Sc5InSb2Te4 (P1)

Sc5InSb2Te4 was modelled from Sc3SbTe2 (Immm) by rearranging the Sb and Te atoms into a pattern of space group C2/c, then replacing 16.7% of the Sc by In in an ordered pattern.

We optimised the atoms and lattice with plane-wave r2SCAN in VASP. For comparison we relaxed it with PBEsol (VASP) and the machine-learned potential SevenNet-l3i5.

Computing times, on virtual CPUs of a shared Intel Xeon server
Method | k-points | One run
r2SCAN (VASP) | 6×5×6 | not given
r2SCAN (GPAW) | 6×5×6 | 46 min on 8 CPUs
PBEsol (VASP) | 6×5×6 | not given
SevenNet-l3i5 | n/a | under 1 s on 1 CPU
One run is the wall time to compute the 12-atom cell from scratch, at fixed geometry with those k-points, plus any analysis of its bands, orbitals and charges, which differs between methods.

The density of states is a broadened average over interpolated bands, and can be 20% or more from the value at the Fermi level itself.

data_Sc5InSb2Te4
_symmetry_space_group_name_H-M 'P1'
_symmetry_Int_Tables_number 1
_cell_length_a 7.34
_cell_length_b 7.344
_cell_length_c 7.35
_cell_angle_alpha 119.82
_cell_angle_beta 99.63
_cell_angle_gamma 99.83
loop_
_atom_site_label
_atom_site_fract_x
_atom_site_fract_y
_atom_site_fract_z
In1 0.0042 0.0124 0.0234
Sc1 0.4979 0.4859 0.4952
Sc2 0.5005 0.1607 0.84
Sc3 0.9993 0.6673 0.3331
Sc4 0.9982 0.3239 0.6505
Sc5 0.4998 0.8557 0.171
Sb1 0.7473 0.2601 0.2543
Te1 0.254 0.7366 0.7371
Te2 0.7425 0.569 0.9119
Sb2 0.2562 0.0831 0.4309
Te3 0.7415 0.911 0.5695
Te4 0.2585 0.4344 0.0829

Formation energy (eV/atom): r2SCAN gives −1.103, PBEsol gives −0.958, SevenNet-l3i5 gives −0.969
Volume per atom (Å³): r2SCAN gives 26.97, PBEsol gives 25.81, SevenNet-l3i5 gives 26.93
Bulk modulus (GPa): SevenNet-l3i5 gives 48
Density of states within 0.4 eV of E_F (states/eV per atom): r2SCAN gives 0.49, PBEsol gives 0.47

It has no band gap in r2SCAN, and the states at the Fermi level are mainly Sc d.

At 0 K, SevenNet-l3i5 finds no imaginary vibration at the zone centre.